Relaxed structures: TlAlMo2O8

One point defect at a time was put into TlAlMo2O8: O vacancy (1-fold site); O vacancy (2-fold site); Mo vacancy. The perfect cell has 36 atoms. Its lattice was held, and the atoms relaxed.

TlAlMo2O8 (P-3m1), relaxed in r2SCAN:
{"group": "P-3m1", "cell": {"a": 5.566, "c": 7.362}, "sites": [["Al", "1b", 0, 0, 0.5], ["Mo", "2d", "1/3", "2/3", 0.2738], ["O", "2d", "1/3", "2/3", 0.0397], ["O", "6i", 0.1582, 0.3165, 0.3491], ["Tl", "1a", 0, 0, 0]]}

A neutral O vacancy (1-fold site) in TlAlMo2O8 (P-3m1), 36-atom cell, relaxed in r2SCAN:
{"group": "R3", "cell": {"a": 9.641, "c": 22.086}, "sites": [["Al", "9b", 0.0001, 0.6643, 0.4997], ["Mo", "3a", 0, 0, 0.0905], ["Mo", "3a", 0, 0, 0.4347], ["Mo", "3a", 0, 0, 0.7577], ["Mo", "9b", 0.001, 0.3341, 0.2411], ["O", "3a", 0, 0, 0.0124], ["O", "3a", 0, 0, 0.6796], ["O", "9b", 0.0035, 0.3344, 0.3192], ["O", "9b", 0.009, 0.8298, 0.1157], ["O", "9b", 0.0144, 0.8273, 0.4487], ["O", "9b", 0.0173, 0.8344, 0.7829], ["O", "9b", 0.1641, 0.8194, 0.2155], ["O", "9b", 0.1649, 0.8182, 0.5495], ["O", "9b", 0.1652, 0.8184, 0.8839], ["Tl", "9b", 0.0008, 0.6633, 0.3338]]}

A neutral O vacancy (1-fold site) in TlAlMo2O8 (P-3m1), 36-atom cell, relaxed in PBEsol:
{"group": "R3", "cell": {"a": 9.641, "c": 21.965}, "sites": [["Al", "9b", 0.0001, 0.664, 0.4998], ["Mo", "3a", 0, 0, 0.0897], ["Mo", "3a", 0, 0, 0.4332], ["Mo", "3a", 0, 0, 0.7568], ["Mo", "9b", 0.0012, 0.3345, 0.2419], ["O", "3a", 0, 0, 0.0112], ["O", "3a", 0, 0, 0.6783], ["O", "9b", 0.0039, 0.3347, 0.3204], ["O", "9b", 0.0044, 0.8273, 0.1151], ["O", "9b", 0.009, 0.8254, 0.4484], ["O", "9b", 0.0113, 0.831, 0.7822], ["O", "9b", 0.1614, 0.8215, 0.216], ["O", "9b", 0.162, 0.8204, 0.5499], ["O", "9b", 0.1628, 0.8211, 0.8843], ["Tl", "9b", 0.0012, 0.6692, 0.667]]}

A neutral O vacancy (1-fold site) in TlAlMo2O8 (P-3m1), 36-atom cell, relaxed in HSE06:
{"group": "R3", "cell": {"a": 9.624, "c": 23.007}, "sites": [["Al", "9b", 0.0002, 0.6647, 0.1665], ["Mo", "3a", 0, 0, 0.1039], ["Mo", "3a", 0, 0, 0.4277], ["Mo", "3a", 0, 0, 0.7605], ["Mo", "9b", 0.0009, 0.3338, 0.9049], ["O", "3a", 0, 0, 0.3534], ["O", "3a", 0, 0, 0.6862], ["O", "9b", 0.002, 0.827, 0.7844], ["O", "9b", 0.004, 0.3334, 0.9792], ["O", "9b", 0.008, 0.8246, 0.1172], ["O", "9b", 0.0107, 0.8318, 0.4517], ["O", "9b", 0.1621, 0.8234, 0.8801], ["O", "9b", 0.1626, 0.8221, 0.2146], ["O", "9b", 0.1627, 0.8223, 0.5487], ["Tl", "9b", 0.0012, 0.6627, 0.0015]]}

A neutral O vacancy (2-fold site) in TlAlMo2O8 (P-3m1), 36-atom cell, relaxed in r2SCAN:
35
Lattice="-2.7831 4.8205 7.3619 -2.7831 -4.8205 7.3619 5.5662 0 7.3619" pbc="T T T"
Al -0.02 -0.009 3.684
O 0.02 -1.55 4.77
O 1.304 0.773 4.796
O -1.316 0.694 4.86
Tl -0.058 -0.055 7.379
O -2.803 -1.566 7.584
O 2.748 -1.594 7.668
O -0.019 3.204 7.667
Mo -2.643 -1.685 9.3
Mo 2.756 -1.637 9.384
Mo 0.03 3.245 9.382
O 1.284 -0.814 9.95
O 4.225 -0.819 9.949
O -1.43 4.107 9.936
O -2.957 -3.31 9.979
O -1.41 -0.602 10.003
O 0.048 1.575 9.968
Al -0.01 0.021 11.06
O -4.167 0.682 11.963
O 2.879 3.27 11.964
O 1.362 0.749 12.133
O -0.019 -1.525 12.162
O -1.251 0.802 12.229
O 1.445 -4.053 12.252
Mo -2.782 1.574 12.663
Mo 2.808 1.626 12.659
Mo -0.05 -3.191 12.754
O -2.926 1.556 14.377
O 2.757 1.745 14.377
O -0.1 -3.16 14.471
Tl 0.248 -0.088 14.826
Tl -5.497 0.004 14.797
O -1.245 -0.743 17.252
O 0.019 1.465 17.264
Al -0.119 0.073 18.48

A neutral O vacancy (2-fold site) in TlAlMo2O8 (P-3m1), 36-atom cell, relaxed in PBEsol:
35
Lattice="-2.7832 4.8206 7.3218 -2.7832 -4.8206 7.3218 5.5664 0 7.3218" pbc="T T T"
Al -0.022 -0.006 3.677
O 0.03 -1.551 4.758
O 1.314 0.767 4.782
O -1.307 0.694 4.869
Tl -0.047 -0.062 7.332
O -2.762 -1.588 7.547
O 2.747 -1.553 7.601
O -0.05 3.177 7.603
Mo -2.68 -1.663 9.268
Mo 2.749 -1.62 9.317
Mo 0.012 3.244 9.318
O -2.977 -3.284 9.945
O 1.268 -0.804 9.875
O 4.213 -0.803 9.902
O 0.02 1.58 9.923
O -1.441 4.126 9.866
O -1.439 -0.597 9.962
Al -0.012 0.022 11.009
O -4.153 0.683 11.871
O 2.889 3.262 11.888
O -0.003 -1.538 12.084
O 1.369 0.745 12.068
O 1.463 -4.064 12.166
O -1.251 0.788 12.191
Mo -2.784 1.569 12.603
Mo 2.807 1.629 12.603
Mo -0.026 -3.202 12.679
O -2.966 1.54 14.317
O 2.733 1.764 14.322
O -0.058 -3.156 14.4
Tl -5.482 0.013 14.712
Tl 0.293 -0.13 14.794
O -1.25 -0.751 17.123
O 0.01 1.473 17.132
Al -0.096 0.058 18.337

A neutral O vacancy (2-fold site) in TlAlMo2O8 (P-3m1), 36-atom cell, relaxed in HSE06:
35
Lattice="-2.7783 4.8122 7.6691 -2.7783 -4.8122 7.6691 5.5566 0 7.6691" pbc="T T T"
Al -0.018 -0.014 3.828
O 0.011 -1.553 4.926
O 1.298 0.786 4.947
O -1.333 0.697 4.98
Tl -0.09 -0.073 7.689
O -2.89 -1.491 8.068
O 2.731 -1.613 8.152
O -0.011 3.209 8.156
Mo -2.582 -1.711 9.747
Mo 2.758 -1.645 9.854
Mo 0.043 3.235 9.857
O -2.923 -3.329 10.405
O 1.322 -0.805 10.438
O 4.234 -0.85 10.393
O -1.362 -0.625 10.443
O 0.068 1.574 10.428
O -1.407 4.078 10.413
Al 0.001 0.022 11.524
O -4.166 0.693 12.411
O 2.871 3.265 12.424
O -0.017 -1.523 12.638
O 1.352 0.771 12.619
O 1.423 -4.041 12.744
O -1.27 0.802 12.672
Mo -2.788 1.571 13.105
Mo 2.807 1.631 13.109
Mo -0.067 -3.179 13.222
O -2.944 1.549 14.804
O 2.789 1.749 14.813
O -0.14 -3.146 14.922
Tl 0.256 -0.082 15.423
Tl -5.448 0.004 15.46
O -1.243 -0.743 18.031
O 0.004 1.462 18.041
Al -0.147 0.085 19.273

A neutral Mo vacancy in TlAlMo2O8 (P-3m1), 36-atom cell, spin-polarized, relaxed in r2SCAN:
{"group": "R3", "cell": {"a": 9.641, "c": 22.086}, "sites": [["Al", "9b", 0.0021, 0.6683, 0.4992], ["Mo", "3a", 0, 0, 0.0892], ["Mo", "3a", 0, 0, 0.7557], ["Mo", "9b", 0.0006, 0.3319, 0.5726], ["O", "3a", 0, 0, 0.0114], ["O", "3a", 0, 0, 0.3939], ["O", "3a", 0, 0, 0.6782], ["O", "9b", 0.0027, 0.3162, 0.3171], ["O", "9b", 0.0075, 0.827, 0.1133], ["O", "9b", 0.0248, 0.8436, 0.4507], ["O", "9b", 0.161, 0.6744, 0.4472], ["O", "9b", 0.1616, 0.8127, 0.5538], ["O", "9b", 0.1672, 0.8232, 0.8787], ["O", "9b", 0.1689, 0.8196, 0.2109], ["Tl", "9b", 0.0339, 0.6749, 0.0059]]}

A neutral Mo vacancy in TlAlMo2O8 (P-3m1), 36-atom cell, spin-polarized, relaxed in PBEsol:
{"group": "R3", "cell": {"a": 9.641, "c": 21.965}, "sites": [["Al", "9b", 0.0011, 0.672, 0.4988], ["Mo", "3a", 0, 0, 0.0889], ["Mo", "3a", 0, 0, 0.7565], ["Mo", "9b", 0.0001, 0.3327, 0.9056], ["O", "3a", 0, 0, 0.0114], ["O", "3a", 0, 0, 0.3802], ["O", "3a", 0, 0, 0.679], ["O", "9b", 0.0004, 0.5049, 0.5424], ["O", "9b", 0.0014, 0.5121, 0.218], ["O", "9b", 0.0039, 0.8716, 0.4553], ["O", "9b", 0.0166, 0.8292, 0.112], ["O", "9b", 0.0225, 0.3488, 0.984], ["O", "9b", 0.1591, 0.8255, 0.2141], ["O", "9b", 0.1661, 0.6888, 0.4464], ["Tl", "9b", 0.0006, 0.7302, 0.3432]]}
